Ti3GeSi5 (Cm)

This crystal was modelled from W3GeSi5 (Cm; itself made from WSi2 by substitution) by replacing W by Ti.

How was it computed?
VASP relaxed the cell in r2SCAN, with PBE PAW potentials (Si, Ti_sv, Ge_d), a 500 eV cutoff, Gaussian smearing of 0.1 eV. A copy was also relaxed with PBEsol (VASP) and the machine-learned potential PET-OMAD-S.

Computing times, on virtual CPUs of a shared server
Method | k-points | One run
r2SCAN (VASP) | 8×8×8 | 3.6 min on 8 CPUs
PBEsol (VASP) | 8×8×8 | 4.8 min on 2 CPUs
PET-OMAD-S | n/a | under 1 s on 1 CPU
One run is the wall time to compute the 9-atom cell from scratch, at fixed geometry with those k-points, plus any analysis of its bands, orbitals and charges, which differs between methods.

A machine-learned potential finds that this structure, once disturbed, distorts and gains at least 17 meV per atom. The density of states is a broadened average over interpolated bands, and can be 20% or more from the value at the Fermi level itself.

Where are the atoms?
The crystal is monoclinic (Cm). Its primitive cell in JSON:
{"lattice_angstrom": [[-2.2667, -6.1882, -0.2043], [2.2667, -6.1882, -0.2043], [0.0, 1.0248, 4.6614]], "species": ["Si", "Si", "Si", "Si", "Si", "Ge", "Ti", "Ti", "Ti"], "fractional": [[0.8869, 0.8869, 0.4262], [0.7732, 0.7732, 0.895], [0.5562, 0.5562, 0.7772], [0.4446, 0.4446, 0.2334], [0.2306, 0.2306, 0.1068], [0.1084, 0.1084, 0.5644], [0.9984, 0.9984, 0.9983], [0.6669, 0.6669, 0.3302], [0.3349, 0.3349, 0.6685]]}

What does the calculation predict?
Property | Method and value
Formation energy (eV/atom) | r2SCAN gives −0.280, PBEsol gives −0.439, PET-OMAD-S gives −0.447
Volume per atom (Å³) | r2SCAN gives 14.42, PBEsol gives 14.24, PET-OMAD-S gives 14.22
Density of states at E_F (states/eV per atom) | r2SCAN gives 0.72, PBEsol gives 0.79

It has no band gap in r2SCAN, and the states at the Fermi level are mainly Ti d.

What is known of its stability?
At 0 K, PET-OMAD-S finds it unstable against strain.